Relaxed structures: Fe6SnGe2Si3

A uniaxial stress strained Fe6SnGe2Si3 along [0001]. Positive strain is tensile. The atoms and the rest of the lattice relaxed, so that the only stress is the imposed one.

Fe6SnGe2Si3 (P3m1), +1.2% uniaxial strain along [0001], spin-polarized, relaxed in PBEsol (VASP):
{"group": "P3m1", "cell": {"a": 4.971, "c": 7.647}, "sites": [["Fe", "3d", 0.0023, 0.5011, 0.7532], ["Fe", "3d", 0.0024, 0.5012, 0.2465], ["Ge", "1a", 0, 0, 0.2467], ["Ge", "1c", "2/3", "1/3", 0.5004], ["Si", "1b", "1/3", "2/3", 0.5008], ["Si", "1b", "1/3", "2/3", 0.9992], ["Si", "1c", "2/3", "1/3", 0.9992], ["Sn", "1a", 0, 0, 0.7548]]}

Fe6SnGe2Si3 (P3m1), +2.4% uniaxial strain along [0001], spin-polarized, relaxed in PBEsol (VASP):
{"group": "P3m1", "cell": {"a": 4.959, "c": 7.738}, "sites": [["Fe", "3d", 0.0022, 0.5011, 0.7533], ["Fe", "3d", 0.0023, 0.5012, 0.2464], ["Ge", "1a", 0, 0, 0.2466], ["Ge", "1c", "2/3", "1/3", 0.5003], ["Si", "1b", "1/3", "2/3", 0.5007], ["Si", "1b", "1/3", "2/3", 0.9992], ["Si", "1c", "2/3", "1/3", 0.9992], ["Sn", "1a", 0, 0, 0.7549]]}

Fe6SnGe2Si3 (P3m1), +3.6% uniaxial strain along [0001], spin-polarized, relaxed in PBEsol (VASP):
{"group": "P3m1", "cell": {"a": 4.949, "c": 7.828}, "sites": [["Fe", "3d", 0.0022, 0.5011, 0.7534], ["Fe", "3d", 0.0023, 0.5011, 0.2463], ["Ge", "1a", 0, 0, 0.2467], ["Ge", "1c", "2/3", "1/3", 0.5003], ["Si", "1b", "1/3", "2/3", 0.5008], ["Si", "1b", "1/3", "2/3", 0.9992], ["Si", "1c", "2/3", "1/3", 0.9992], ["Sn", "1a", 0, 0, 0.7548]]}

Fe6SnGe2Si3 (P3m1), +3.6% uniaxial strain along [0001], other dimensions held, spin-polarized, relaxed in PBEsol (VASP):
{"group": "P3m1", "cell": {"a": 4.984, "c": 7.828}, "sites": [["Fe", "3d", 0.0023, 0.5011, 0.7534], ["Fe", "3d", 0.0024, 0.5012, 0.2463], ["Ge", "1a", 0, 0, 0.2468], ["Ge", "1c", "2/3", "1/3", 0.5004], ["Si", "1b", "1/3", "2/3", 0.5009], ["Si", "1b", "1/3", "2/3", 0.9992], ["Si", "1c", "2/3", "1/3", 0.9991], ["Sn", "1a", 0, 0, 0.7545]]}
